Crystal record: Hf2Ti2VSi3 (Pm)

The starting structure is that of TiSi (Pnma), with 1/2 of the Ti replaced by Hf and 1/4 of the Si replaced by V in one ordered arrangement.

How was it computed?
Structure relaxed by PBE in a DFT program. Relaxed separately: the machine-learned potential PET-OMat-S.

Computing times, on virtual CPUs of a shared Intel Xeon (Granite Rapids) server
Method | k-points | One run
PBE | 7×10×5 | 2.3 min on 8 CPUs
PET-OMat-S | n/a | under 1 s on 1 CPU
One run is the wall time to compute the 8-atom cell from scratch, at fixed geometry with those k-points, plus any analysis of its bands, orbitals and charges, which differs between methods.

The density of states is a broadened average over interpolated bands, and can be 20% or more from the value at the Fermi level itself. The spins were started parallel, and another order may lie lower. The k-mesh alone can make changes of about 3% in the density of states, so its trend here is hardly resolved.

Where are the atoms?
data_Hf2Ti2VSi3
_symmetry_space_group_name_H-M 'Pm'
_symmetry_Int_Tables_number 6
_cell_length_a 5.21
_cell_length_b 3.704
_cell_length_c 6.862
_cell_angle_alpha 90
_cell_angle_beta 91.64
_cell_angle_gamma 90
loop_
_atom_site_label
_atom_site_fract_x
_atom_site_fract_y
_atom_site_fract_z
Si1 0.1346 0 0.469
Si2 0.3724 0 0.9527
Si3 0.6532 0.5 0.0543
Ti1 0.3656 0.5 0.6775
Ti2 0.6227 0 0.318
V1 0.8292 0.5 0.5251
Hf1 0.8798 0 0.8219
Hf2 0.1424 0.5 0.1815

What does the calculation predict?
Property | PBE | PET-OMat-S
Formation energy (eV/atom) | −0.501 | −0.503
Spin moment per atom (μB) | 0.08 | n/a
Volume per atom (Å³) | 16.55 | 16.53
Bulk modulus (GPa) | n/a | 139
Density of states at E_F (states/eV per atom) | 0.68 | n/a

It has no band gap in PBE, and the states at the Fermi level are mainly Ti d and V d.

What is known of its stability?
At 0 K, PET-OMat-S finds it unstable, with imaginary vibration in a supercell of 64 atoms (down to 66i cm⁻¹).